La5Ag4Sn (P4/mmm)

The starting structure is a calculated one from the Alexandria database (agm003642304).

We optimised the atoms and lattice with plane-wave r2SCAN in our DFT code, keeping the symmetry. We then ran the hybrid HSE06 (our DFT code) on the result. For comparison we relaxed it with PBEsol (our DFT code) and the machine-learned potential PET-OMat-S.

Computing times, on virtual CPUs of a shared AMD EPYC server
Method | k-points | One run
r2SCAN (our DFT code) | 9×9×2 | 89 s on 1 CPU
r2SCAN (VASP) | 9×9×2 | not given
PBEsol (our DFT code) | 9×9×2 | 61 s on 1 CPU
r2SCAN+SOC (our DFT code) | 9×9×2 | 95 s on 2 CPUs
HSE06 (our DFT code) | 9×9×2 | 67 s on 8 CPUs
HISS (our DFT code) | 9×9×2 | 60 s on 8 CPUs
PET-OMat-S | n/a | under 1 s on 1 CPU
One run is the wall time to compute the 10-atom cell from scratch, at fixed geometry with those k-points, plus any analysis of its bands, orbitals and charges, which differs between methods.

HSE06 tends to make a metal's bands too wide and its moments too large, so a GGA is often nearer to measurement. The density of states is a broadened average over interpolated bands, and can be 20% or more from the value at the Fermi level itself.

The crystal is tetragonal (P4/mmm). Its primitive cell in extended XYZ format, in Å:
10
Lattice="3.8331 0 0 0 3.8331 0 0 0 19.3087" pbc="T T T"
Ag 1.917 1.917 1.896
Ag 1.917 1.917 17.413
Ag 1.917 1.917 5.615
Ag 1.917 1.917 13.694
Sn 1.917 1.917 9.654
La 0 0 0
La 0 0 3.802
La 0 0 15.507
La 0 0 7.621
La 0 0 11.688

At 0 K, PBEsol finds no imaginary vibration at the zone centre.

Property | Method and value
Formation energy (eV/atom) | r2SCAN gives −0.373, PBEsol gives −0.336, PET-OMat-S gives −0.365
Volume per atom (Å³) | r2SCAN gives 28.37, PBEsol gives 26.93, PET-OMat-S gives 28.69
Bulk modulus (GPa) | PBEsol gives 58, PET-OMat-S gives 48
Density of states at E_F (states/eV per atom) | r2SCAN gives 0.90, HSE06 gives 0.75, PBEsol gives 1.05
Highest phonon at Γ (cm⁻¹) | PBEsol gives 134, PET-OMat-S gives 121

It has no band gap in r2SCAN. It has none in HSE06 or HISS either.